Relaxed structures: Cu2FeGeS4

In Cu2FeGeS4, one Fe atom in 4 was replaced by Li or In. All runs used one cell of 32 atoms, in which the atoms and the lattice relaxed.

Cu2FeGeS4 (Fmm2), spin-polarized, relaxed in PBE (GPAW):
{"group": "Fmm2", "cell": {"a": 7.545, "b": 7.547, "c": 10.62}, "sites": [["Cu", "8b", 0.25, 0.25, 0.2502], ["Fe", "4a", 0, 0, 0.9996], ["Ge", "4a", 0, 0, 0.5002], ["S", "8c", 0, 0.2486, 0.1253], ["S", "8d", 0.2494, 0, 0.8745]]}

Li substituting for Fe in Cu2FeGeS4 (Fmm2), 1 in 4, spin-polarized, relaxed in PBE (GPAW):
{"group": "Imm2", "cell": {"a": 7.549, "b": 15.143, "c": 10.618}, "sites": [["Cu", "8e", 0.2475, 0.3735, 0.75], ["Cu", "8e", 0.2481, 0.3751, 0.2499], ["Fe", "2b", 0, 0.5, 0.9974], ["Fe", "4d", 0, 0.2504, 0.501], ["Ge", "2a", 0, 0, 0.5], ["Ge", "2b", 0, 0.5, 0.4924], ["Ge", "4d", 0, 0.2489, 0.0032], ["Li", "2a", 0, 0, 0.0039], ["S", "4c", 0.2444, 0.5, 0.3716], ["S", "4c", 0.249, 0.5, 0.8721], ["S", "4d", 0, 0.126, 0.6261], ["S", "4d", 0, 0.131, 0.1311], ["S", "4d", 0, 0.3756, 0.1225], ["S", "4d", 0, 0.3759, 0.6235], ["S", "8e", 0.2497, 0.2495, 0.8762]]}

In substituting for Fe in Cu2FeGeS4 (Fmm2), 1 in 4, spin-polarized, relaxed in PBE (GPAW):
{"group": "Imm2", "cell": {"a": 7.615, "b": 15.239, "c": 10.695}, "sites": [["Cu", "8e", 0.2448, 0.3734, 0.2447], ["Cu", "8e", 0.2492, 0.3724, 0.7553], ["Fe", "2b", 0, 0.5, 0.0034], ["Fe", "4d", 0, 0.2492, 0.4975], ["Ge", "2a", 0, 0, 0.5007], ["Ge", "2b", 0, 0.5, 0.4901], ["Ge", "4d", 0, 0.2531, 0.0047], ["In", "2a", 0, 0, 0.0006], ["S", "4c", 0.2332, 0.5, 0.6367], ["S", "4c", 0.2492, 0.5, 0.1268], ["S", "4d", 0, 0.1253, 0.375], ["S", "4d", 0, 0.1341, 0.864], ["S", "4d", 0, 0.3703, 0.3711], ["S", "4d", 0, 0.3762, 0.8782], ["S", "8e", 0.2456, 0.252, 0.6243]]}
